Relaxed structures: Sn3Ge8Si

In Sn3Ge8Si, one Ge atom in 24 (site 8 of 8) was replaced by C or As. All runs used one cell of 36 atoms, in which the atoms and the lattice relaxed.

C substituting for Ge (site 8 of 8) in Sn3Ge8Si (Cm), 1 in 24, relaxed in r2SCAN:
36
Lattice="2.7124 0 -9.4627 -7.6367 6.1504 0.016 7.6367 6.1504 -0.016" pbc="T T T"
Sn 6.459 4.132 -8.822
Sn 6.459 8.168 -8.822
Sn -1.25 6.15 -8.721
Ge 2.915 2.008 -8.319
Ge 2.958 6.15 -8.3
Ge 2.915 10.293 -8.319
Ge 4.122 4.116 -7.547
Ge -3.557 6.15 -7.481
Ge 4.122 8.185 -7.547
Ge 0.819 6.15 -7.169
Ge 0.794 2.054 -7.119
Ge 0.794 10.247 -7.119
Sn 0.524 4.122 -5.616
Sn 8.093 6.15 -5.594
Sn 0.524 8.179 -5.616
Ge 4.34 4.127 -5.017
Ge -3.316 6.15 -5.044
Ge 4.34 8.174 -5.017
Sn -1.916 4.103 -4.364
Sn -1.916 8.198 -4.364
Sn 5.759 6.15 -4.072
Ge 2.262 4.081 -3.696
Ge -5.356 6.15 -3.729
Ge 2.262 8.22 -3.696
Si 1.99 1.996 -2.405
Si 2.221 6.15 -2.388
Si 1.99 10.305 -2.405
Ge -1.44 4.036 -1.791
C 6.228 6.15 -1.821
Ge -1.44 8.265 -1.791
Ge -0.291 1.772 -1.327
Ge -0.029 6.15 -1.272
Ge -0.291 10.528 -1.327
Ge 4.278 6.15 -0.978
Ge -3.771 4.123 -0.858
Ge -3.771 8.178 -0.858

C substituting for Ge (site 8 of 8) in Sn3Ge8Si (Cm), 1 in 24, relaxed in PBEsol:
36
Lattice="2.6749 0 -9.4386 -7.5996 6.152 -0.0037 7.5996 6.152 0.0037" pbc="T T T"
Sn 6.401 4.132 -8.794
Sn 6.401 8.172 -8.794
Sn -1.269 6.152 -8.715
Ge 2.893 2.009 -8.312
Ge 2.935 6.152 -8.285
Ge 2.893 10.295 -8.312
Ge 4.07 4.116 -7.516
Ge -3.572 6.152 -7.475
Ge 4.07 8.188 -7.516
Ge 0.792 6.152 -7.157
Ge 0.768 2.055 -7.108
Ge 0.768 10.249 -7.108
Sn 0.519 4.124 -5.604
Sn 8.031 6.152 -5.568
Sn 0.519 8.18 -5.604
Ge 4.313 4.134 -4.998
Ge -3.305 6.152 -5.045
Ge 4.313 8.17 -4.998
Sn -1.92 4.101 -4.354
Sn -1.92 8.203 -4.354
Sn 5.711 6.152 -4.03
Ge 2.236 4.079 -3.669
Ge -5.351 6.152 -3.734
Ge 2.236 8.225 -3.669
Si 1.964 1.994 -2.391
Si 2.218 6.152 -2.374
Si 1.964 10.31 -2.391
Ge -1.418 4.031 -1.788
C 6.207 6.152 -1.8
Ge -1.418 8.273 -1.788
Ge -0.31 1.757 -1.326
Ge -0.034 6.152 -1.276
Ge -0.31 10.547 -1.326
Ge 4.267 6.152 -0.967
Ge -3.757 4.125 -0.874
Ge -3.757 8.179 -0.874

As substituting for Ge (site 8 of 8) in Sn3Ge8Si (Cm), 1 in 24, relaxed in r2SCAN:
36
Lattice="2.7109 0 -9.5195 -7.7281 6.2469 -0.0113 7.7281 6.2469 0.0113" pbc="T T T"
Sn 6.457 4.152 -8.795
Sn -1.279 6.247 -8.814
Sn 6.457 8.342 -8.795
Ge 2.96 2.083 -8.32
Ge 2.961 6.247 -8.323
Ge 2.96 10.411 -8.32
Ge 4.103 4.174 -7.553
Ge -3.628 6.247 -7.569
Ge 4.103 8.32 -7.553
Ge 0.784 2.078 -7.19
Ge 0.784 6.247 -7.211
Ge 0.784 10.416 -7.19
Sn 0.511 4.169 -5.679
Sn 0.511 8.325 -5.679
Sn 8.254 6.247 -5.634
Ge 4.356 4.147 -5.067
Ge -3.382 6.247 -5.089
Ge 4.356 8.347 -5.067
Sn -1.956 4.18 -4.416
Sn 5.75 6.247 -4.428
Sn -1.956 8.314 -4.416
Ge 2.271 4.161 -3.746
Ge -5.444 6.247 -3.722
Ge 2.271 8.332 -3.746
Si 2.107 2.094 -2.414
Si 2.097 6.247 -2.442
Si 2.107 10.4 -2.414
Ge -1.452 4.186 -1.828
As 6.298 6.247 -1.794
Ge -1.452 8.307 -1.828
Ge -0.087 2.157 -1.251
Ge -0.094 6.247 -1.254
Ge -0.087 10.337 -1.251
Ge -3.772 4.168 -0.857
Ge -3.772 8.326 -0.857
Ge 3.91 6.247 -0.837

As substituting for Ge (site 8 of 8) in Sn3Ge8Si (Cm), 1 in 24, relaxed in PBEsol:
36
Lattice="2.6928 0 -9.5245 -7.6954 6.244 -0.0166 7.6954 6.244 0.0166" pbc="T T T"
Sn 6.416 4.151 -8.794
Sn -1.288 6.244 -8.81
Sn 6.416 8.337 -8.794
Ge 2.946 2.079 -8.334
Ge 2.948 6.244 -8.34
Ge 2.946 10.409 -8.334
Ge -3.627 6.244 -7.574
Ge 4.071 4.171 -7.55
Ge 4.071 8.317 -7.55
Ge 0.778 2.074 -7.2
Ge 0.781 6.244 -7.217
Ge 0.778 10.414 -7.2
Sn 0.515 4.164 -5.683
Sn 0.515 8.324 -5.683
Sn 8.22 6.244 -5.631
Ge 4.328 4.141 -5.068
Ge -3.38 6.244 -5.099
Ge 4.328 8.346 -5.068
Sn -1.948 4.181 -4.418
Sn 5.722 6.244 -4.42
Sn -1.948 8.307 -4.418
Ge 2.256 4.155 -3.734
Ge -5.426 6.244 -3.717
Ge 2.256 8.332 -3.734
Si 2.096 2.088 -2.417
Si 2.094 6.244 -2.449
Si 2.096 10.4 -2.417
Ge -1.448 4.187 -1.83
As 6.279 6.244 -1.791
Ge -1.448 8.301 -1.83
Ge -0.088 2.149 -1.257
Ge -0.087 6.244 -1.264
Ge -0.088 10.339 -1.257
Ge -3.76 4.171 -0.859
Ge -3.76 8.317 -0.859
Ge 3.906 6.244 -0.839
